Relaxed structures: Sr3N2

In Sr3N2, a fraction x of the N atoms was replaced by P. Every composition used one cell of 15 atoms with 6 of these sites, and the atoms and the lattice relaxed.

Sr3N2 (C2/m), relaxed in HSE06 (our DFT code):
{"group": "C2/m", "cell": {"a": 15.915, "b": 4.046, "c": 10.053, "beta": 100.71}, "sites": [["N", "4i", 0.0297, 0.5, 0.8101], ["N", "4i", 0.1417, 0, 0.4887], ["N", "4i", 0.1807, 0, 0.1278], ["Sr", "2a", 0, 0, 0], ["Sr", "4i", 0.0277, 0, 0.6586], ["Sr", "4i", 0.1278, 0.5, 0.273], ["Sr", "4i", 0.172, 0.5, 0.9614], ["Sr", "4i", 0.2086, 0.5, 0.6177]]}

Sr3N2 (C2/m), relaxed in optPBE-vdW (VASP):
{"group": "C2/m", "cell": {"a": 16.119, "b": 4.07, "c": 10.138, "beta": 100.56}, "sites": [["N", "4i", 0.0294, 0.5, 0.8111], ["N", "4i", 0.1417, 0, 0.4873], ["N", "4i", 0.1799, 0, 0.1274], ["Sr", "2a", 0, 0, 0], ["Sr", "4i", 0.0287, 0, 0.6586], ["Sr", "4i", 0.1276, 0.5, 0.2733], ["Sr", "4i", 0.172, 0.5, 0.9602], ["Sr", "4i", 0.2088, 0.5, 0.6184]]}

Sr3N2 (C2/m), relaxed in PBE0 (our DFT code):
{"group": "C2/m", "cell": {"a": 15.91, "b": 4.048, "c": 10.05, "beta": 100.71}, "sites": [["N", "4i", 0.0297, 0.5, 0.8101], ["N", "4i", 0.1416, 0, 0.4888], ["N", "4i", 0.1808, 0, 0.1279], ["Sr", "2a", 0, 0, 0], ["Sr", "4i", 0.0277, 0, 0.6585], ["Sr", "4i", 0.1279, 0.5, 0.2732], ["Sr", "4i", 0.172, 0.5, 0.9615], ["Sr", "4i", 0.2086, 0.5, 0.6179]]}

Sr9PN5 (Cm), relaxed in PBEsol (our DFT code):
{"group": "Cm", "cell": {"a": 16.341, "b": 4.075, "c": 10.363, "beta": 99.45}, "sites": [["N", "2a", 0.0372, 0.5, 0.8113], ["N", "2a", 0.1347, 0, 0.475], ["N", "2a", 0.1801, 0, 0.1241], ["N", "2a", 0.3323, 0.5, 0.9015], ["N", "2a", 0.4784, 0, 0.1804], ["P", "2a", 0.3575, 0.5, 0.5225], ["Sr", "2a", 0.002, 0, 0.9985], ["Sr", "2a", 0.0317, 0, 0.6687], ["Sr", "2a", 0.1251, 0.5, 0.2503], ["Sr", "2a", 0.1778, 0.5, 0.957], ["Sr", "2a", 0.1879, 0.5, 0.6012], ["Sr", "2a", 0.2679, 0, 0.3659], ["Sr", "2a", 0.3339, 0, 0.0575], ["Sr", "2a", 0.3727, 0, 0.7522], ["Sr", "2a", 0.4807, 0.5, 0.3336]]}

Sr9PN5 (Cm), relaxed in r2SCAN (our DFT code):
{"group": "Cm", "cell": {"a": 16.452, "b": 4.134, "c": 10.44, "beta": 99.42}, "sites": [["N", "2a", 0.0384, 0.5, 0.8097], ["N", "2a", 0.1339, 0, 0.4769], ["N", "2a", 0.1803, 0, 0.1247], ["N", "2a", 0.3319, 0.5, 0.9011], ["N", "2a", 0.4785, 0, 0.18], ["P", "2a", 0.357, 0.5, 0.5214], ["Sr", "2a", 0.0024, 0, 0.9988], ["Sr", "2a", 0.0317, 0, 0.6681], ["Sr", "2a", 0.125, 0.5, 0.2512], ["Sr", "2a", 0.178, 0.5, 0.9583], ["Sr", "2a", 0.1874, 0.5, 0.6026], ["Sr", "2a", 0.2674, 0, 0.367], ["Sr", "2a", 0.334, 0, 0.0561], ["Sr", "2a", 0.3735, 0, 0.7515], ["Sr", "2a", 0.4806, 0.5, 0.3329]]}

Sr9PN5 (Cm), relaxed in PBE0 (our DFT code):
{"group": "Cm", "cell": {"a": 16.444, "b": 4.124, "c": 10.438, "beta": 99.36}, "sites": [["N", "2a", 0.039, 0.5, 0.8094], ["N", "2a", 0.1337, 0, 0.4769], ["N", "2a", 0.1815, 0, 0.1254], ["N", "2a", 0.3319, 0.5, 0.9016], ["N", "2a", 0.4783, 0, 0.1805], ["P", "2a", 0.357, 0.5, 0.5216], ["Sr", "2a", 0.0019, 0, 0.9988], ["Sr", "2a", 0.0314, 0, 0.6687], ["Sr", "2a", 0.1247, 0.5, 0.2495], ["Sr", "2a", 0.1782, 0.5, 0.958], ["Sr", "2a", 0.1867, 0.5, 0.6006], ["Sr", "2a", 0.2674, 0, 0.3677], ["Sr", "2a", 0.3344, 0, 0.0566], ["Sr", "2a", 0.3731, 0, 0.752], ["Sr", "2a", 0.4806, 0.5, 0.3329]]}

Sr3PN (Cm), relaxed in PBEsol (our DFT code):
{"group": "Cm", "cell": {"a": 16.523, "b": 4.277, "c": 11.336, "beta": 91.21}, "sites": [["N", "2a", 0.1625, 0, 0.915], ["N", "2a", 0.3238, 0.5, 0.1011], ["N", "2a", 0.3638, 0.5, 0.4693], ["P", "2a", 0.038, 0.5, 0.2023], ["P", "2a", 0.1462, 0, 0.5482], ["P", "2a", 0.4556, 0, 0.8036], ["Sr", "2a", 0.0033, 0, 0.3626], ["Sr", "2a", 0.0062, 0, 0.9962], ["Sr", "2a", 0.1417, 0.5, 0.7639], ["Sr", "2a", 0.1769, 0.5, 0.0529], ["Sr", "2a", 0.203, 0.5, 0.3937], ["Sr", "2a", 0.313, 0, 0.9487], ["Sr", "2a", 0.3276, 0, 0.5725], ["Sr", "2a", 0.3592, 0, 0.2257], ["Sr", "2a", 0.4793, 0.5, 0.6444]]}

Sr3PN (Cm), relaxed in r2SCAN (our DFT code):
{"group": "Cm", "cell": {"a": 16.686, "b": 4.34, "c": 11.434, "beta": 90.96}, "sites": [["N", "2a", 0.163, 0, 0.915], ["N", "2a", 0.3224, 0.5, 0.1041], ["N", "2a", 0.3647, 0.5, 0.4703], ["P", "2a", 0.0381, 0.5, 0.2019], ["P", "2a", 0.1462, 0, 0.5467], ["P", "2a", 0.4546, 0, 0.8027], ["Sr", "2a", 0.0039, 0, 0.3613], ["Sr", "2a", 0.0071, 0, 0.9954], ["Sr", "2a", 0.1412, 0.5, 0.763], ["Sr", "2a", 0.1768, 0.5, 0.0518], ["Sr", "2a", 0.2035, 0.5, 0.3936], ["Sr", "2a", 0.3127, 0, 0.951], ["Sr", "2a", 0.3276, 0, 0.5725], ["Sr", "2a", 0.3595, 0, 0.2265], ["Sr", "2a", 0.4787, 0.5, 0.6442]]}

Sr3PN (Cm), relaxed in optPBE-vdW (VASP):
{"group": "Cm", "cell": {"a": 16.777, "b": 4.35, "c": 11.493, "beta": 90.93}, "sites": [["N", "2a", 0.1624, 0, 0.9152], ["N", "2a", 0.3246, 0.5, 0.1009], ["N", "2a", 0.3643, 0.5, 0.4694], ["P", "2a", 0.038, 0.5, 0.202], ["P", "2a", 0.146, 0, 0.5474], ["P", "2a", 0.4555, 0, 0.8034], ["Sr", "2a", 0.0043, 0, 0.3617], ["Sr", "2a", 0.0052, 0, 0.9969], ["Sr", "2a", 0.1414, 0.5, 0.7634], ["Sr", "2a", 0.1772, 0.5, 0.0533], ["Sr", "2a", 0.2028, 0.5, 0.3936], ["Sr", "2a", 0.3129, 0, 0.9479], ["Sr", "2a", 0.327, 0, 0.5728], ["Sr", "2a", 0.3594, 0, 0.2268], ["Sr", "2a", 0.4791, 0.5, 0.6453]]}

Sr3PN (Cm), relaxed in r2SCAN+D4 (our DFT code):
{"group": "Cm", "cell": {"a": 16.702, "b": 4.322, "c": 11.315, "beta": 90.43}, "sites": [["N", "2a", 0.1649, 0, 0.9116], ["N", "2a", 0.3169, 0.5, 0.1153], ["N", "2a", 0.3652, 0.5, 0.4709], ["P", "2a", 0.0352, 0.5, 0.1974], ["P", "2a", 0.1468, 0, 0.5419], ["P", "2a", 0.4546, 0, 0.8037], ["Sr", "2a", 0.0049, 0, 0.3592], ["Sr", "2a", 0.0093, 0, 0.9926], ["Sr", "2a", 0.1427, 0.5, 0.759], ["Sr", "2a", 0.1757, 0.5, 0.0501], ["Sr", "2a", 0.2063, 0.5, 0.3872], ["Sr", "2a", 0.3132, 0, 0.9577], ["Sr", "2a", 0.3267, 0, 0.5761], ["Sr", "2a", 0.3583, 0, 0.235], ["Sr", "2a", 0.479, 0.5, 0.6424]]}

Sr3PN (Cm), relaxed in PBE0 (our DFT code):
{"group": "Cm", "cell": {"a": 16.653, "b": 4.33, "c": 11.468, "beta": 90.99}, "sites": [["N", "2a", 0.1626, 0, 0.916], ["N", "2a", 0.3231, 0.5, 0.1011], ["N", "2a", 0.3653, 0.5, 0.4711], ["P", "2a", 0.0389, 0.5, 0.2033], ["P", "2a", 0.1461, 0, 0.5483], ["P", "2a", 0.4544, 0, 0.8024], ["Sr", "2a", 0.0035, 0, 0.3618], ["Sr", "2a", 0.0068, 0, 0.9956], ["Sr", "2a", 0.1407, 0.5, 0.7651], ["Sr", "2a", 0.1771, 0.5, 0.0527], ["Sr", "2a", 0.2027, 0.5, 0.3963], ["Sr", "2a", 0.312, 0, 0.9483], ["Sr", "2a", 0.3279, 0, 0.5708], ["Sr", "2a", 0.36, 0, 0.2219], ["Sr", "2a", 0.4788, 0.5, 0.6452]]}

Sr9P5N (Cm), unstable to distortion according to a learned potential, relaxed in PBEsol (our DFT code):
{"group": "Cm", "cell": {"a": 17.857, "b": 4.524, "c": 11.114, "beta": 98.21}, "sites": [["N", "2a", 0.2034, 0, 0.1442], ["P", "2a", 0.0398, 0.5, 0.8141], ["P", "2a", 0.137, 0, 0.4763], ["P", "2a", 0.3148, 0.5, 0.8685], ["P", "2a", 0.356, 0.5, 0.5128], ["P", "2a", 0.4765, 0, 0.172], ["Sr", "2a", 0.0241, 0, 0.6497], ["Sr", "2a", 0.1358, 0.5, 0.283], ["Sr", "2a", 0.1743, 0.5, 0.0049], ["Sr", "2a", 0.1999, 0.5, 0.6368], ["Sr", "2a", 0.2844, 0, 0.3601], ["Sr", "2a", 0.321, 0, 0.0427], ["Sr", "2a", 0.3693, 0, 0.713], ["Sr", "2a", 0.4712, 0.5, 0.3361], ["Sr", "2a", 0.4925, 0.5, 0.9859]]}

Sr9P5N (Cm), unstable to distortion according to a learned potential, relaxed in r2SCAN (our DFT code):
{"group": "Cm", "cell": {"a": 18.054, "b": 4.59, "c": 11.229, "beta": 98.49}, "sites": [["N", "2a", 0.2041, 0, 0.1437], ["P", "2a", 0.0398, 0.5, 0.8137], ["P", "2a", 0.1368, 0, 0.4769], ["P", "2a", 0.3147, 0.5, 0.8687], ["P", "2a", 0.3565, 0.5, 0.5116], ["P", "2a", 0.4761, 0, 0.1727], ["Sr", "2a", 0.0245, 0, 0.6506], ["Sr", "2a", 0.1353, 0.5, 0.2844], ["Sr", "2a", 0.1746, 0.5, 0.0059], ["Sr", "2a", 0.1999, 0.5, 0.6367], ["Sr", "2a", 0.2844, 0, 0.3596], ["Sr", "2a", 0.3207, 0, 0.0415], ["Sr", "2a", 0.3694, 0, 0.7124], ["Sr", "2a", 0.4711, 0.5, 0.3355], ["Sr", "2a", 0.4921, 0.5, 0.9861]]}

Sr9P5N (Cm), unstable to distortion according to a learned potential, relaxed in PBE0 (our DFT code):
{"group": "Cm", "cell": {"a": 18.115, "b": 4.573, "c": 11.212, "beta": 98.67}, "sites": [["N", "2a", 0.2049, 0, 0.1435], ["P", "2a", 0.0393, 0.5, 0.8152], ["P", "2a", 0.1364, 0, 0.4764], ["P", "2a", 0.3143, 0.5, 0.8682], ["P", "2a", 0.357, 0.5, 0.512], ["P", "2a", 0.4753, 0, 0.1731], ["Sr", "2a", 0.0257, 0, 0.652], ["Sr", "2a", 0.134, 0.5, 0.2837], ["Sr", "2a", 0.175, 0.5, 0.005], ["Sr", "2a", 0.2015, 0.5, 0.6347], ["Sr", "2a", 0.2839, 0, 0.3592], ["Sr", "2a", 0.3206, 0, 0.0415], ["Sr", "2a", 0.3702, 0, 0.713], ["Sr", "2a", 0.4704, 0.5, 0.3359], ["Sr", "2a", 0.4913, 0.5, 0.9865]]}

Sr3P2 (C2/m), relaxed in PBEsol (our DFT code):
{"group": "C2/m", "cell": {"a": 17.985, "b": 4.672, "c": 11.364, "beta": 98.37}, "sites": [["P", "4i", 0.0323, 0.5, 0.8148], ["P", "4i", 0.1402, 0, 0.4824], ["P", "4i", 0.1813, 0, 0.1367], ["Sr", "2a", 0, 0, 0], ["Sr", "4i", 0.0278, 0, 0.6586], ["Sr", "4i", 0.1293, 0.5, 0.2862], ["Sr", "4i", 0.1733, 0.5, 0.9706], ["Sr", "4i", 0.2072, 0.5, 0.6261]]}

Sr3P2 (C2/m), relaxed in r2SCAN (our DFT code):
{"group": "C2/m", "cell": {"a": 18.225, "b": 4.73, "c": 11.504, "beta": 98.68}, "sites": [["P", "4i", 0.0326, 0.5, 0.8142], ["P", "4i", 0.1398, 0, 0.483], ["P", "4i", 0.182, 0, 0.1361], ["Sr", "2a", 0, 0, 0], ["Sr", "4i", 0.0281, 0, 0.6588], ["Sr", "4i", 0.1287, 0.5, 0.2854], ["Sr", "4i", 0.1734, 0.5, 0.9708], ["Sr", "4i", 0.2076, 0.5, 0.6253]]}

Sr3P2 (C2/m), relaxed in optPBE-vdW (VASP):
{"group": "C2/m", "cell": {"a": 18.246, "b": 4.739, "c": 11.526, "beta": 98.6}, "sites": [["P", "4i", 0.0324, 0.5, 0.8144], ["P", "4i", 0.1398, 0, 0.483], ["P", "4i", 0.1816, 0, 0.1362], ["Sr", "2a", 0, 0, 0], ["Sr", "4i", 0.0281, 0, 0.6588], ["Sr", "4i", 0.129, 0.5, 0.2858], ["Sr", "4i", 0.1733, 0.5, 0.9705], ["Sr", "4i", 0.2072, 0.5, 0.6259]]}

Sr3P2 (C2/m), relaxed in r2SCAN+D4 (our DFT code):
{"group": "C2/m", "cell": {"a": 18.133, "b": 4.723, "c": 11.468, "beta": 98.55}, "sites": [["P", "4i", 0.0328, 0.5, 0.8139], ["P", "4i", 0.14, 0, 0.4832], ["P", "4i", 0.1817, 0, 0.1362], ["Sr", "2a", 0, 0, 0], ["Sr", "4i", 0.0277, 0, 0.6586], ["Sr", "4i", 0.1291, 0.5, 0.2862], ["Sr", "4i", 0.1734, 0.5, 0.971], ["Sr", "4i", 0.207, 0.5, 0.6261]]}

Sr3P2 (C2/m), relaxed in PBE0 (our DFT code):
{"group": "C2/m", "cell": {"a": 18.258, "b": 4.711, "c": 11.485, "beta": 98.77}, "sites": [["P", "4i", 0.0326, 0.5, 0.8147], ["P", "4i", 0.1394, 0, 0.4826], ["P", "4i", 0.1826, 0, 0.1364], ["Sr", "2a", 0, 0, 0], ["Sr", "4i", 0.0286, 0, 0.6592], ["Sr", "4i", 0.1282, 0.5, 0.2846], ["Sr", "4i", 0.1732, 0.5, 0.9705], ["Sr", "4i", 0.2081, 0.5, 0.6245]]}
